Tetragonal MgInSnP from first principles

MgInSnP was derived from MgInSnBi (P4mm) by replacing Bi by P.

PBEsol: plane-wave DFT (VASP), gave the structure
HSE06: hybrid DFT (VASP), at the PBEsol geometry
SevenNet-l3i5: machine-learned potential, relaxed for itself
r2SCAN: meta-GGA DFT (GPAW), relaxed for itself

Computing times, on virtual CPUs of a shared Intel Xeon server
Method | k-points | One run
PBEsol (VASP) | 11×11×4 | not given
r2SCAN (GPAW) | 11×11×4 | 94 s on 4 CPUs
HSE06 (VASP) | 14×14×6 | not given
SevenNet-l3i5 | n/a | under 1 s on 1 CPU
One run is the wall time to compute the 4-atom cell from scratch, at fixed geometry with those k-points, plus any analysis of its bands, orbitals and charges, which differs between methods. HSE06 (VASP) takes its exact exchange from every second k-point along each axis.

An atom moved by 0.9 Å as the cell relaxed, so its bonds may not be those that it was built with. The cell's proportions changed by 42% as it relaxed. The formation energy's elemental references include orthorhombic P. The Fermi velocity is from interpolated bands, which at times puts it 10 to 20% too low. HSE06 tends to make a metal's bands too wide and its moments too large, so a GGA is often nearer to measurement. The density of states is a broadened average over interpolated bands, and can be 20% or more from the value at the Fermi level itself.

Property | Method and value
Formation energy (eV/atom) | PBEsol gives −0.089, SevenNet-l3i5 gives −0.088, r2SCAN gives −0.127
Volume per atom (Å³) | PBEsol gives 24.75, SevenNet-l3i5 gives 24.91, r2SCAN gives 25.84
Density of states at E_F (states/eV per atom) | PBEsol gives 0.36, HSE06 gives 0.22, r2SCAN gives 0.32
Highest phonon at Γ (cm⁻¹) | PBEsol gives 317, SevenNet-l3i5 gives 280
Mean Fermi velocity (10⁵ m/s) | PBEsol gives 6.1, HSE06 gives 8.0, r2SCAN gives 6.6

It has no band gap in PBEsol, and the states at the Fermi level are mainly P p and Sn p. It has none in HSE06 either. Local-orbital BLYP in the program SIESTA disagrees on the volume per atom, giving 28.89 Å³.

At 0 K, PBEsol finds almost no stiffness against one strain.

The crystal is tetragonal (P4mm). Its primitive cell in extended XYZ format, in Å:
4
Lattice="3.6692 0 0 0 3.6692 0 0 0 7.3541" pbc="T T T"
Mg 0 0 6.501
In 0 0 3.496
Sn 1.835 1.835 1.621
P 1.835 1.835 6.475